Relaxed structures: NaFeO2

In NaFeO2, every Fe atom was replaced by V, Co or Ni. Each began in the structure of NaFeO2, and the atoms and the lattice relaxed within its symmetry.

NaCoO2 (C2/m), held on the lattice of NaFeO2, relaxed in PBE:
{"group": "C2/m", "cell": {"a": 5.374, "b": 3.012, "c": 5.668, "beta": 108.73}, "sites": [["Co", "2a", 0, 0, 0], ["Na", "2d", 0, 0.5, 0.5], ["O", "4i", 0.2264, 0.5, 0.1786]]}
